Relaxed structures from a DFT study of Na on Ge's site in GeO2 (P3121)

They can include metastable forms and reference structures, such as a clean host or a free molecule. Learned potentials proposed many of the starting structures, and made any amorphous part.

A periodic cell (Ge23NaO48, charge +1), relaxed in HSE06:
72
Lattice="-4.9875 -8.6387 0 -9.9751 0 0 0 0 -11.3487" pbc="T T T"
Ge -11.173 -2.228 -11.303
Ge -6.273 -2.088 -11.342
Ge -8.491 -6.201 -11.237
O -6.985 -0.451 -11.06
O -1.66 -0.64 -10.759
O -4.254 -4.885 -10.69
O -8.334 -0.242 -10.513
O -8.987 -4.754 -10.437
Na -10.945 -7.393 -10.181
O -13.364 -7.556 -10.119
O -8.697 -7.491 -10.058
O -11.363 -3.356 -9.981
O -6.239 -3.013 -9.884
Ge -2.696 -0.143 -9.462
Ge -5.251 -4.352 -9.36
Ge -10.054 -4.175 -9.16
O -6.315 -5.64 -8.895
O -3.799 -1.348 -8.877
O -10.868 -5.709 -8.564
O -9.098 -2.807 -8.491
O -6.69 -8.3 -8.123
O -4.229 -3.943 -8.013
O -12.203 -8.584 -7.869
Ge -6.233 -6.732 -7.539
Ge -3.579 -2.411 -7.504
Ge -8.231 -1.55 -7.531
Ge -11.355 -7.061 -7.36
O -1.883 -2.54 -7.105
O -4.622 -6.882 -6.955
O -9.736 -7.486 -6.851
O -6.928 -2.511 -6.911
O -7.25 -6.146 -6.276
O -9.422 -1.161 -6.312
O -12.119 -6.156 -6.11
O -4.358 -1.819 -6.06
Ge -1.019 -1.751 -5.803
Ge -8.829 -6.533 -5.688
Ge -3.777 -6.322 -5.551
Ge -6.008 -1.945 -5.538
O -9.497 -4.947 -5.426
O -1.837 -0.347 -5.176
O -4.293 -4.757 -5.026
O -6.647 -0.409 -5.024
O -11.005 -2.836 -4.438
O -13.814 -7.418 -4.207
O -8.821 -7.376 -4.165
O -6.3 -3.034 -4.214
Ge -10.232 -4.314 -3.989
Ge -12.672 -8.622 -3.686
Ge -5.324 -4.362 -3.682
Ge -2.8 -0.078 -3.749
O -6.318 -5.724 -3.269
O -11.332 -5.475 -3.294
O -3.807 -1.403 -3.246
O -8.69 -1.279 -3.135
O -9.115 -4.03 -2.683
O -6.82 -8.32 -2.351
O -11.626 -8.102 -2.397
O -4.404 -3.958 -2.261
Ge -8.64 -2.538 -1.951
Ge -6.158 -6.785 -1.906
Ge -11.073 -6.524 -1.939
Ge -3.761 -2.403 -1.822
O -4.503 -7.027 -1.408
O -7.049 -2.867 -1.322
O -2.146 -2.735 -1.313
O -9.495 -6.709 -1.228
O -6.879 -6.078 -0.478
O -11.987 -5.976 -0.543
O -9.549 -2.132 -0.533
O -4.662 -1.667 -0.507
Ge -3.657 -6.314 -0.089

A periodic cell (Ge23NaO48, net moment 1 μB), relaxed in HSE06:
72
Lattice="-4.9875 -8.6387 0 -9.9751 0 0 0 0 -11.3487" pbc="T T T"
Ge -8.575 -6.141 -11.272
O -4.41 -4.31 -11.202
Ge -5.933 -2.028 -11.008
O -1.698 -0.425 -10.753
O -8.959 -4.546 -10.733
O -11.388 -3.188 -10.128
O -6.29 -0.097 -10.108
O -8.75 -7.299 -9.958
O -4.147 -6.37 -9.873
O -6.03 -3.049 -9.67
Ge -5.01 -4.626 -9.519
Na -9.473 -0.003 -9.469
Ge -2.784 0 -9.459
Ge -9.997 -4.013 -9.401
O -11.015 -5.593 -9.254
O -9.137 -2.269 -9.045
O -3.765 -1.336 -8.957
O -11.29 -8.544 -8.818
O -6.399 -5.45 -8.787
O -6.681 -8.215 -8.168
O -3.97 -4.091 -8.189
Ge -10.92 -6.61 -7.912
O -9.4 -4.331 -7.717
Ge -6.226 -6.642 -7.551
Ge -3.589 -2.497 -7.646
Ge -8.701 -2.734 -7.419
O -9.485 -7.099 -7.065
O -4.6 -7.046 -7.069
O -1.945 -2.572 -7.071
O -7.024 -2.709 -7
O -11.995 -6.346 -6.58
O -4.482 -1.883 -6.281
O -9.456 -1.752 -6.169
O -7.058 -6.115 -6.131
Ge -13.565 -6.386 -5.828
Ge -8.722 -6.3 -5.679
Ge -6.1 -2.058 -5.689
Ge -1.14 -1.923 -5.67
O -4.156 -4.841 -5.234
O -6.632 -0.493 -5.158
O -1.806 -0.401 -5.16
O -9.209 -4.733 -5.099
O -13.583 -7.365 -4.39
O -8.847 -7.352 -4.294
O -6.197 -3.112 -4.311
O -11.206 -2.959 -4.269
Ge -5.154 -4.421 -3.855
Ge -7.792 -8.636 -3.785
Ge -7.581 0.001 -3.785
Ge -10.142 -4.216 -3.717
O -6.212 -5.681 -3.302
O -11.179 -5.53 -3.261
O -3.855 -1.286 -3.276
O -8.595 -1.272 -3.18
O -4.223 -3.903 -2.473
O -6.793 -8.235 -2.411
O -11.619 -8.146 -2.412
O -9.147 -3.795 -2.336
Ge -6.124 -6.715 -1.9
Ge -11.084 -6.582 -1.882
Ge -3.732 -2.338 -1.893
Ge -8.578 -2.251 -1.742
O -4.467 -6.892 -1.397
O -2.069 -2.529 -1.439
O -9.467 -6.76 -1.287
O -7.008 -2.294 -0.991
O -12.009 -5.928 -0.572
O -6.931 -6.065 -0.499
O -9.588 -1.594 -0.497
O -4.497 -1.541 -0.506
Ge -3.71 -5.906 -0.15
Ge -1.241 -1.999 -0.018

A periodic cell (Ge23NaO48, charge -1), relaxed in HSE06:
72
Lattice="-4.9875 -8.6387 0 -9.9751 0 0 0 0 -11.3487" pbc="T T T"
Ge -8.558 -6.151 -11.278
Ge -1.237 -2.03 -11.32
O -4.358 -4.288 -11.226
Ge -6 -1.782 -10.891
O -8.966 -4.57 -10.722
O -1.697 -0.448 -10.745
O -6.541 -0.118 -10.183
O -11.386 -3.239 -10.098
O -8.739 -7.323 -9.988
O -4.149 -6.351 -9.867
O -6.002 -2.995 -9.693
Ge -5.017 -4.556 -9.559
Na -8.967 -0.028 -9.524
Ge -2.766 -0.003 -9.453
Ge -10.008 -4.098 -9.363
O -10.988 -5.659 -9.234
O -9.149 -2.306 -9.048
O -3.753 -1.329 -8.938
O -6.393 -5.42 -8.829
O -11.527 -8.535 -8.732
O -3.983 -4.077 -8.196
O -6.715 -8.195 -8.14
Ge -10.998 -6.866 -8.028
O -9.351 -4.355 -7.693
Ge -6.233 -6.613 -7.588
Ge -3.579 -2.495 -7.64
Ge -8.689 -2.746 -7.431
O -9.521 -7.159 -7.108
O -4.633 -7.031 -7.052
O -7.011 -2.7 -7.012
O -1.94 -2.589 -7.05
O -11.998 -6.411 -6.639
O -4.465 -1.893 -6.263
O -7.103 -6.083 -6.187
O -9.443 -1.762 -6.173
Ge -13.537 -6.393 -5.853
Ge -8.771 -6.317 -5.761
Ge -6.093 -2.057 -5.699
Ge -1.123 -1.931 -5.659
O -4.097 -4.841 -5.225
O -9.222 -4.761 -5.1
O -6.623 -0.499 -5.15
O -1.802 -0.42 -5.142
O -13.572 -7.365 -4.399
O -8.85 -7.362 -4.35
O -6.19 -3.127 -4.334
O -11.169 -2.956 -4.25
Ge -5.114 -4.404 -3.863
Ge -12.564 -8.634 -3.784
Ge -7.805 -8.628 -3.785
Ge -10.108 -4.221 -3.706
O -6.165 -5.673 -3.313
O -11.173 -5.506 -3.234
O -8.587 -1.259 -3.16
O -3.859 -1.259 -3.219
O -4.225 -3.861 -2.472
O -6.786 -8.206 -2.429
O -11.598 -8.137 -2.424
O -9.091 -3.785 -2.343
Ge -6.098 -6.701 -1.907
Ge -11.068 -6.58 -1.873
Ge -3.771 -2.307 -1.812
Ge -8.545 -2.239 -1.713
O -4.445 -6.883 -1.388
O -2.102 -2.535 -1.383
O -9.44 -6.748 -1.312
O -7.001 -2.224 -0.934
O -11.989 -5.942 -0.559
O -6.918 -6.049 -0.515
O -9.606 -1.609 -0.496
O -4.521 -1.479 -0.456
Ge -3.69 -5.895 -0.13

A periodic cell (Ge23NaO48, charge -2, net moment 1 μB), relaxed in HSE06:
72
Lattice="-4.9875 -8.6387 0 -9.9751 0 0 0 0 -11.3487" pbc="T T T"
Ge -8.575 -6.156 -11.262
Ge -1.198 -2.029 -11.33
O -4.244 -4.279 -11.236
Ge -6.114 -1.863 -11.099
O -1.724 -0.452 -10.791
O -9.021 -4.589 -10.71
O -6.798 -0.348 -10.613
O -11.374 -3.218 -10.098
O -8.729 -7.312 -9.965
O -4.213 -6.343 -9.894
O -6.05 -3.058 -9.856
Ge -5.031 -4.53 -9.604
Ge -7.729 -8.631 -9.46
Na -13.703 -8.617 -9.433
Ge -10.019 -4.09 -9.314
O -11.029 -5.571 -9.063
O -9.184 -2.274 -9.032
O -3.743 -1.3 -8.933
O -6.381 -5.394 -8.796
O -11.765 -8.281 -8.3
O -6.672 -8.18 -8.156
O -4.019 -4.034 -8.22
Ge -11.078 -6.766 -7.818
O -9.232 -4.337 -7.687
Ge -3.575 -2.472 -7.655
Ge -6.165 -6.605 -7.591
Ge -8.631 -2.708 -7.449
O -4.551 -6.999 -7.055
O -1.923 -2.576 -7.089
O -9.519 -7.083 -7.021
O -6.95 -2.635 -7.042
O -11.953 -6.108 -6.392
O -7.019 -6.115 -6.156
O -4.423 -1.871 -6.243
O -9.412 -1.8 -6.143
Ge -13.545 -6.335 -5.786
Ge -8.691 -6.308 -5.718
Ge -11.08 -1.968 -5.68
Ge -6.066 -1.989 -5.709
O -4.234 -4.82 -5.218
O -9.151 -4.763 -5.051
O -6.623 -0.446 -5.143
O -1.731 -0.444 -5.134
O -13.626 -7.366 -4.369
O -8.768 -7.364 -4.311
O -11.237 -3.05 -4.32
O -6.218 -3.05 -4.331
Ge -5.197 -4.364 -3.841
Ge -7.621 -0.007 -3.784
Ge -2.75 -0.013 -3.78
Ge -10.177 -4.295 -3.736
O -11.197 -5.613 -3.252
O -6.259 -5.61 -3.262
O -3.781 -1.299 -3.255
O -8.636 -1.293 -3.213
O -4.187 -3.893 -2.514
O -11.633 -8.199 -2.411
O -6.723 -8.21 -2.426
O -9.231 -3.833 -2.349
Ge -11.065 -6.656 -1.858
Ge -6.107 -6.678 -1.89
Ge -3.727 -2.351 -1.84
Ge -8.575 -2.313 -1.786
O -4.438 -6.833 -1.425
O -2.056 -2.553 -1.4
O -9.426 -6.781 -1.312
O -6.987 -2.536 -1.167
O -4.559 -1.547 -0.557
O -6.927 -6.056 -0.488
O -11.952 -5.989 -0.537
O -9.567 -1.636 -0.535
Ge -3.658 -5.913 -0.13

A periodic cell (Ge23NaO48, charge -3), relaxed in HSE06:
72
Lattice="-4.9875 -8.6387 0 -9.9751 0 0 0 0 -11.3487" pbc="T T T"
O -11.517 -8.542 -11.327
Ge -3.852 -6.07 -11.221
Ge -10.966 -2.246 -11.148
O -4.393 -4.39 -10.982
O -1.514 -0.625 -10.806
O -9.314 -4.929 -10.718
O -6.25 -2.523 -10.107
O -8.418 -7.381 -10.017
O -4.355 -6.984 -9.913
O -11.385 -3.439 -9.934
Ge -5.346 -3.93 -9.6
Na -12.966 -8.635 -9.454
Ge -2.39 0 -9.459
Ge -10.333 -4.705 -9.313
O -6.398 -5.196 -8.979
O -9.337 -1.646 -8.993
O -3.424 -1.262 -8.901
O -11.242 -6.109 -8.808
O -4.327 -3.71 -8.195
O -6.501 -8.012 -8.114
O -9.379 -4.246 -7.932
Ge -5.97 -6.394 -7.773
Ge -8.835 -2.567 -7.69
O -6.526 -0.092 -7.587
Ge -3.578 -2.299 -7.528
Ge -11.047 -7.1 -7.343
O -4.364 -6.614 -7.15
O -7.124 -2.668 -7.244
O -9.337 -7.038 -6.986
O -2.059 -2.783 -6.849
O -6.873 -5.92 -6.309
O -4.536 -1.548 -6.303
O -11.87 -6.203 -6.053
O -9.442 -2.075 -6.092
Ge -6.292 -1.601 -6.135
Ge -8.465 -6.263 -5.711
Ge -3.589 -6.204 -5.652
Ge -11.051 -2.227 -5.511
O -4.081 -4.617 -5.162
O -1.549 -0.601 -5.096
O -6.927 -0.343 -5.111
O -9.287 -4.901 -5.026
O -6.231 -2.808 -4.675
O -8.497 -7.364 -4.358
O -13.956 -7.337 -4.368
O -11.25 -3.277 -4.139
Ge -5.252 -4.028 -3.99
Ge -7.952 0 -3.783
Ge -2.512 -0.001 -3.786
Ge -10.237 -4.612 -3.578
O -6.26 -5.366 -3.43
O -8.969 -1.299 -3.194
O -3.506 -1.281 -3.218
O -11.219 -5.828 -2.889
O -11.911 -8.295 -2.457
O -6.544 -8.037 -2.472
O -4.304 -3.74 -2.539
O -9.066 -4.019 -2.408
Ge -6.065 -6.414 -2.055
Ge -8.577 -2.434 -1.912
Ge -3.482 -2.376 -1.861
O -4.459 -6.572 -1.468
O -6.884 -2.435 -1.509
Ge -11.282 -7.037 -1.431
O -9.526 -7.089 -1.264
O -1.891 -2.724 -1.26
O -7.048 -5.856 -0.717
O -4.351 -1.594 -0.588
O -9.356 -2.031 -0.415
O -12.118 -5.972 -0.32
Ge -6.06 -1.534 -0.223
Ge -8.568 -6.34 -0.039

A periodic cell (Ge23NaO48, charge +3), relaxed in HSE06:
72
Lattice="-4.9875 -8.6387 0 -9.9751 0 0 0 0 -11.3487" pbc="T T T"
Ge -8.586 -6.197 -11.346
Ge -1.15 -1.952 -11.255
Ge -6.295 -2.035 -11.237
O -9.331 -4.722 -10.828
O -4.046 -4.563 -10.782
O -1.786 -0.398 -10.824
O -7.096 -0.558 -10.718
Na -11.102 -7.31 -10.53
O -8.775 -7.31 -10.002
O -6.341 -3.148 -9.918
O -11.125 -2.905 -9.789
Ge -5.204 -4.373 -9.472
Ge -2.794 -0.012 -9.455
Ge -10.223 -4.321 -9.385
O -13.742 -8.382 -9.245
O -6.065 -5.83 -9.098
O -7.81 -0.415 -9.089
O -3.816 -1.335 -8.988
O -11.27 -5.661 -8.946
O -11.462 -8.382 -8.309
O -6.814 -8.268 -8.056
O -9.077 -4.129 -8.088
O -4.313 -3.942 -8.049
Ge -11.213 -6.765 -7.574
Ge -6.122 -6.741 -7.616
Ge -3.7 -2.381 -7.6
O -9.574 -7.008 -7.032
O -4.538 -6.986 -6.965
O -2.072 -2.643 -7.048
Ge -8.681 -3.305 -6.647
O -7.008 -2.951 -6.65
O -7.054 -5.976 -6.339
O -12.044 -6.083 -6.235
O -9.561 -1.903 -6.17
O -4.52 -1.685 -6.224
Ge -8.622 -6.377 -5.748
Ge -1.272 -1.936 -5.694
Ge -3.681 -6.297 -5.627
Ge -6.073 -1.968 -5.537
O -9.156 -4.621 -5.349
O -6.798 -0.438 -5.175
O -1.815 -0.383 -5.166
O -4.187 -4.726 -5.049
O -8.731 -7.27 -4.268
O -11.337 -3.009 -4.306
O -13.753 -7.325 -4.228
O -6.041 -2.87 -4.028
Ge -10.22 -4.233 -3.866
Ge -7.75 -0.021 -3.772
Ge -2.772 -0.006 -3.764
Ge -5.224 -4.348 -3.725
O -11.044 -5.722 -3.59
O -6.324 -5.603 -3.305
O -8.739 -1.35 -3.264
O -3.762 -1.338 -3.213
O -9.232 -3.937 -2.492
O -11.7 -8.202 -2.439
O -6.782 -8.241 -2.382
O -4.192 -3.995 -2.195
Ge -11.031 -6.64 -2.118
Ge -6.202 -6.683 -1.932
Ge -8.649 -2.399 -1.879
Ge -3.697 -2.237 -1.736
O -4.536 -6.724 -1.427
O -9.564 -6.951 -1.253
O -7.046 -2.713 -1.304
O -2.132 -2.686 -1.163
O -11.994 -5.761 -0.915
Ge -3.687 -5.312 -0.923
O -6.996 -5.932 -0.58
O -9.538 -1.75 -0.543
O -4.683 -1.629 -0.466

A periodic cell (Ge23NaO48, charge +1), relaxed in HSE06:
72
Lattice="-4.9875 -8.6387 0 -9.9751 0 0 0 0 -11.3487" pbc="T T T"
Ge -8.498 -6.31 -11.332
Ge -6.1 -2.157 -11.22
O -9.119 -4.738 -10.849
O -1.549 -0.375 -10.674
O -7.022 -0.814 -10.376
Na -14.14 -8.302 -10.302
O -4.29 -5.974 -10.194
O -6.176 -3.424 -10.052
O -11.213 -3.011 -10.055
O -8.609 -7.287 -9.899
Ge -10.328 -4.42 -9.687
Ge -7.655 -8.633 -9.37
Ge -5.143 -4.655 -9.391
O -11.174 -5.768 -8.959
O -8.604 -1.663 -8.974
O -7.294 -1.032 -9.036
O -3.741 -1.28 -8.945
O -6.384 -5.541 -8.528
O -4.021 -3.994 -8.236
O -6.604 -8.297 -8.014
O -9.61 -4.115 -7.963
Ge -3.651 -2.424 -7.627
Ge -6.037 -6.777 -7.374
Ge -8.698 -2.618 -7.444
Ge -10.59 -5.717 -7.313
O -4.315 -6.966 -7.095
O -2.029 -2.607 -7.034
O -9.348 -6.827 -6.886
O -7.09 -2.88 -6.918
O -4.591 -1.795 -6.312
O -11.844 -5.69 -6.156
O -9.558 -1.771 -6.217
O -6.793 -6.324 -5.879
Ge -13.482 -6.188 -5.755
Ge -6.177 -2.03 -5.67
Ge -1.222 -1.977 -5.631
Ge -8.449 -6.409 -5.41
O -4.374 -4.744 -5.346
O -6.769 -0.455 -5.241
O -9.158 -4.824 -5.113
O -1.846 -0.496 -5.021
O -13.544 -7.216 -4.355
O -11.242 -3.119 -4.332
O -6.272 -3.018 -4.253
O -8.766 -7.455 -4.084
Ge -5.228 -4.351 -3.874
Ge -12.637 -8.598 -3.812
Ge -10.165 -4.33 -3.748
Ge -2.776 -0.17 -3.558
O -6.305 -5.596 -3.289
O -8.701 -1.245 -3.281
O -11.136 -5.666 -3.239
O -3.822 -1.422 -3.063
O -4.076 -4.008 -2.647
O -11.701 -8.227 -2.386
O -9.219 -3.838 -2.382
O -6.636 -8.258 -2.33
Ge -11.032 -6.714 -1.861
Ge -6.07 -6.667 -1.945
Ge -8.572 -2.299 -1.899
Ge -3.719 -2.573 -1.648
O -4.391 -6.723 -1.456
O -1.96 -2.425 -1.457
O -9.417 -6.983 -1.288
O -6.986 -2.619 -1.302
O -11.892 -5.991 -0.509
O -6.88 -6.046 -0.52
O -9.451 -1.603 -0.545
O -4.648 -1.499 -0.534
Ge -3.606 -5.525 -0.427
O -3.853 -3.84 -0.22
Ge -1.124 -1.897 -0.071

A periodic cell (Ge23NaO48, charge +2, net moment 1 μB), relaxed in DD-RSH-CAM:
72
Lattice="-4.9875 -8.6387 0 -9.9751 0 0 0 0 -11.3487" pbc="T T T"
Ge -8.636 -6.22 -11.334
Ge -11.116 -1.999 -11.224
O -7.13 -0.596 -11.158
O -9.291 -4.754 -10.764
O -4.071 -4.526 -10.826
O -1.768 -0.465 -10.784
O -6.264 -3.07 -10.063
Na -11.193 -7.64 -10.047
O -8.76 -7.358 -10.046
O -11.132 -3.013 -9.84
Ge -5.184 -4.282 -9.515
Ge -7.72 -8.601 -9.449
Ge -10.194 -4.363 -9.341
O -8.321 -1.326 -9.173
O -6.056 -5.681 -9.067
O -9.305 -0.706 -9.103
O -3.765 -1.239 -8.964
O -11.146 -5.673 -8.829
O -6.778 -8.114 -8.1
O -9.05 -4.01 -8.088
O -4.331 -3.801 -8.117
O -11.705 -8.252 -8.032
Ge -6.062 -6.629 -7.626
Ge -3.712 -2.288 -7.611
Ge -11.183 -6.815 -7.45
O -2.097 -2.516 -7.076
O -4.503 -6.837 -6.983
O -9.511 -6.888 -6.938
Ge -8.658 -3.272 -6.631
O -7.013 -2.921 -6.537
O -6.984 -5.92 -6.338
O -11.982 -5.945 -6.169
O -4.531 -1.667 -6.235
O -9.58 -1.953 -6.098
Ge -13.575 -6.256 -5.651
Ge -8.526 -6.303 -5.728
Ge -1.28 -1.956 -5.697
Ge -6.053 -1.912 -5.517
O -9.102 -4.587 -5.335
O -1.741 -0.414 -5.131
O -4.188 -4.752 -5.017
O -6.728 -0.426 -5.04
O -11.381 -3.108 -4.406
O -13.715 -7.322 -4.298
O -8.566 -7.204 -4.269
O -5.909 -2.815 -4.033
Ge -10.244 -4.278 -3.942
Ge -7.659 -8.586 -3.775
Ge -12.739 -8.615 -3.741
Ge -5.188 -4.315 -3.727
O -10.969 -5.772 -3.578
O -6.316 -5.484 -3.229
O -8.725 -1.288 -3.219
O -3.626 -1.283 -3.236
O -9.334 -3.879 -2.569
O -6.698 -8.154 -2.421
O -11.777 -8.12 -2.393
O -4.134 -3.959 -2.234
Ge -11.045 -6.609 -2.078
Ge -6.207 -6.603 -1.917
Ge -8.702 -2.414 -1.925
Ge -3.634 -2.227 -1.821
O -4.553 -6.6 -1.445
O -7.122 -2.856 -1.412
O -9.576 -6.904 -1.266
O -2.142 -2.65 -1.14
O -11.996 -5.662 -0.972
Ge -3.664 -5.242 -0.947
O -4.73 -1.653 -0.664
O -7.05 -5.994 -0.563
O -9.573 -1.834 -0.577
Ge -6.294 -2.113 -0.115

A periodic cell (Ge23NaO48, charge +1), relaxed in DD-RSH-CAM:
72
Lattice="-4.9875 -8.6387 0 -9.9751 0 0 0 0 -11.3487" pbc="T T T"
Ge -11.168 -2.273 -11.285
Ge -8.489 -6.201 -11.24
O -6.888 -0.461 -10.995
O -1.677 -0.717 -10.736
O -4.26 -4.989 -10.623
O -8.216 -0.271 -10.579
O -8.984 -4.817 -10.377
O -13.271 -7.594 -10.177
Na -10.91 -7.302 -10.249
O -8.674 -7.529 -10.138
O -11.301 -3.382 -9.974
O -6.172 -3.039 -9.943
Ge -2.695 -0.145 -9.488
Ge -5.235 -4.358 -9.35
Ge -10.036 -4.204 -9.141
O -3.782 -1.306 -8.853
O -6.311 -5.579 -8.827
O -10.842 -5.736 -8.549
O -9.102 -2.857 -8.43
O -6.703 -8.24 -8.194
O -4.228 -3.88 -8.042
O -12.289 -8.583 -7.858
Ge -6.288 -6.716 -7.536
Ge -3.595 -2.375 -7.508
Ge -8.25 -1.56 -7.519
Ge -11.402 -7.082 -7.393
O -1.923 -2.477 -7.092
O -4.727 -6.87 -6.886
O -6.963 -2.472 -6.865
O -9.837 -7.514 -6.813
O -9.459 -1.164 -6.357
O -7.364 -6.215 -6.321
O -12.199 -6.182 -6.194
O -4.398 -1.827 -6.087
Ge -1.023 -1.74 -5.818
Ge -8.902 -6.59 -5.689
Ge -3.803 -6.336 -5.555
Ge -6.012 -1.944 -5.526
O -9.546 -5.026 -5.395
O -1.822 -0.37 -5.149
O -4.288 -4.797 -4.994
O -6.641 -0.441 -4.976
O -10.945 -2.842 -4.497
O -13.761 -7.423 -4.229
O -8.825 -7.438 -4.196
O -6.239 -3.038 -4.224
Ge -10.207 -4.295 -4
Ge -2.777 -0.079 -3.751
Ge -12.645 -8.599 -3.671
Ge -5.296 -4.357 -3.678
O -11.293 -5.412 -3.262
O -6.271 -5.695 -3.236
O -3.71 -1.42 -3.227
O -8.632 -1.231 -3.075
O -9.082 -3.955 -2.745
O -6.834 -8.254 -2.376
O -11.63 -8.021 -2.41
O -4.401 -3.924 -2.278
Ge -6.159 -6.76 -1.901
Ge -11.084 -6.468 -1.937
Ge -8.634 -2.511 -1.948
Ge -3.732 -2.409 -1.825
O -4.54 -7.012 -1.37
O -7.076 -2.821 -1.288
O -9.541 -6.617 -1.196
O -2.171 -2.77 -1.248
O -12.031 -5.963 -0.579
O -9.588 -2.172 -0.567
O -4.66 -1.684 -0.557
O -6.91 -6.08 -0.503
Ge -13.625 -6.352 -0.082
Ge -6.235 -2.083 -0.005

A periodic cell (Ge23NaO48, net moment 1 μB), relaxed in DD-RSH-CAM:
72
Lattice="-4.9875 -8.6387 0 -9.9751 0 0 0 0 -11.3487" pbc="T T T"
Ge -8.577 -6.147 -11.262
O -4.438 -4.336 -11.209
Ge -5.943 -2.008 -10.999
O -8.936 -4.585 -10.682
O -1.683 -0.493 -10.713
O -11.339 -3.232 -10.148
O -6.253 -0.099 -10.096
O -8.686 -7.323 -9.992
O -4.165 -6.344 -9.873
O -5.968 -3.025 -9.68
Ge -4.99 -4.598 -9.526
Na -9.486 -0.002 -9.466
Ge -2.751 0.001 -9.459
Ge -9.978 -4.04 -9.394
O -10.953 -5.615 -9.243
O -9.154 -2.296 -9.045
O -3.7 -1.311 -8.923
O -11.253 -8.542 -8.83
O -6.349 -5.406 -8.768
O -6.666 -8.147 -8.208
O -3.946 -4.052 -8.24
Ge -10.929 -6.627 -7.92
O -9.428 -4.304 -7.711
Ge -3.59 -2.491 -7.657
Ge -6.231 -6.606 -7.562
Ge -8.736 -2.731 -7.431
O -9.526 -7.068 -7.044
O -4.653 -7.009 -7.021
O -7.09 -2.675 -6.992
O -1.993 -2.57 -7.022
O -12.056 -6.391 -6.66
O -4.538 -1.925 -6.341
O -7.107 -6.111 -6.183
O -9.513 -1.765 -6.217
Ge -13.563 -6.406 -5.829
Ge -8.729 -6.316 -5.686
Ge -6.119 -2.085 -5.716
Ge -1.153 -1.946 -5.659
O -4.111 -4.89 -5.189
O -9.233 -4.794 -5.071
O -6.61 -0.555 -5.119
O -1.815 -0.461 -5.121
O -13.515 -7.398 -4.432
O -6.164 -3.166 -4.388
O -8.812 -7.386 -4.343
O -11.139 -2.978 -4.284
Ge -5.123 -4.418 -3.865
Ge -7.538 0 -3.785
Ge -2.796 0.001 -3.785
Ge -10.11 -4.221 -3.706
O -6.149 -5.663 -3.287
O -11.146 -5.476 -3.184
O -3.823 -1.253 -3.228
O -8.529 -1.238 -3.138
O -11.596 -8.085 -2.451
O -4.247 -3.844 -2.501
O -6.802 -8.177 -2.449
O -9.099 -3.748 -2.382
Ge -6.139 -6.694 -1.91
Ge -11.104 -6.555 -1.854
Ge -3.741 -2.323 -1.885
Ge -8.577 -2.232 -1.741
O -2.12 -2.532 -1.388
O -4.525 -6.877 -1.349
O -9.524 -6.719 -1.227
O -7.07 -2.245 -0.91
O -12.076 -5.964 -0.58
O -6.98 -6.068 -0.548
O -9.642 -1.631 -0.547
O -4.538 -1.571 -0.527
Ge -3.747 -5.909 -0.138
Ge -1.246 -2.035 -0.008

A periodic cell (Ge23NaO48, charge -1), relaxed in DD-RSH-CAM:
72
Lattice="-4.9875 -8.6387 0 -9.9751 0 0 0 0 -11.3487" pbc="T T T"
Ge -8.564 -6.161 -11.268
Ge -1.241 -2.058 -11.313
O -4.39 -4.327 -11.217
Ge -6.005 -1.774 -10.878
O -8.946 -4.609 -10.679
O -1.692 -0.511 -10.71
O -6.506 -0.133 -10.167
O -11.332 -3.269 -10.114
O -8.685 -7.346 -10.018
O -4.144 -6.341 -9.864
O -5.949 -2.978 -9.7
Ge -5.003 -4.528 -9.555
Na -8.923 -0.026 -9.516
Ge -2.737 -0.003 -9.453
Ge -9.992 -4.122 -9.363
O -10.935 -5.674 -9.225
O -9.142 -2.312 -9.054
O -3.7 -1.304 -8.908
O -6.343 -5.387 -8.812
O -11.49 -8.518 -8.75
O -6.709 -8.13 -8.176
O -3.963 -4.038 -8.237
Ge -11.001 -6.872 -8.041
O -9.386 -4.321 -7.698
Ge -3.585 -2.484 -7.65
Ge -6.238 -6.582 -7.596
Ge -8.722 -2.736 -7.45
O -9.565 -7.125 -7.09
O -4.683 -6.984 -7.001
O -7.078 -2.677 -6.994
O -1.99 -2.579 -7.009
O -12.057 -6.456 -6.714
O -4.522 -1.927 -6.32
O -7.154 -6.079 -6.241
O -9.499 -1.782 -6.218
Ge -13.535 -6.407 -5.854
Ge -8.779 -6.334 -5.766
Ge -6.112 -2.086 -5.72
Ge -1.137 -1.954 -5.655
O -4.056 -4.887 -5.176
O -9.247 -4.822 -5.08
O -6.608 -0.565 -5.11
O -1.811 -0.48 -5.105
O -13.509 -7.399 -4.445
O -8.812 -7.395 -4.396
O -6.149 -3.178 -4.402
O -11.109 -2.976 -4.272
Ge -5.082 -4.404 -3.865
Ge -12.528 -8.635 -3.784
Ge -7.794 -8.63 -3.786
Ge -10.077 -4.223 -3.703
O -6.108 -5.653 -3.292
O -11.134 -5.455 -3.165
O -3.823 -1.227 -3.172
O -8.526 -1.226 -3.115
O -11.582 -8.074 -2.465
O -6.793 -8.148 -2.469
O -4.247 -3.803 -2.491
O -9.05 -3.74 -2.392
Ge -6.113 -6.68 -1.913
Ge -11.088 -6.554 -1.852
Ge -3.78 -2.291 -1.806
Ge -8.544 -2.225 -1.711
O -4.501 -6.864 -1.348
O -9.497 -6.713 -1.255
O -2.153 -2.537 -1.33
O -7.06 -2.179 -0.861
O -6.968 -6.06 -0.557
O -12.053 -5.967 -0.576
O -9.654 -1.653 -0.546
O -4.566 -1.514 -0.473
Ge -3.722 -5.909 -0.116
